Hf2ZrSnTe8 (P2/m)

This crystal was modelled from Hf2ZrSnS8 (P2/m; itself made from HfS2 by substitution) by replacing S by Te.

The geometry is from PBE+D3(BJ) (VASP, 450 eV cutoff) under symmetry constraints. Single-point runs followed with r2SCAN+rVV10 (VASP).

Computing times, on virtual CPUs of a shared server
Method | k-points | One run
PBE+D3(BJ) (VASP) | 5×8×3 | 5.2 min on 2 CPUs
r2SCAN+rVV10 (VASP) | 5×8×3 | 4.6 min on 6 CPUs
One run is the wall time to compute the 12-atom cell from scratch, at fixed geometry with those k-points, plus any analysis of its bands, orbitals and charges, which differs between methods.

The density of states is a broadened average over interpolated bands, and can be 20% or more from the value at the Fermi level itself.

The crystal is monoclinic, P2/m (No. 10), with a = 6.987 Å, b = 3.902 Å, c = 13.107 Å, β = 90.2°. Its sites are Te 2n (0.157, 1/2, 0.3615), 2n (0.831, 1/2, 0.1341), 2m (0.321, 0, 0.6381), 2m (0.331, 0, 0.1336); Zr 1c (0, 0, 1/2); Sn 1h (1/2, 1/2, 1/2); Hf 1a (0, 0, 0), 1e (1/2, 1/2, 0).

Method | Formation energy (eV/atom) | Volume per atom (Å³) | Density of states within 0.4 eV of E_F (states/eV per atom)
PBE+D3(BJ) | −0.625 | 29.78 | 0.36
r2SCAN+rVV10 | n/a | n/a | 0.28

It has no band gap in PBE+D3(BJ).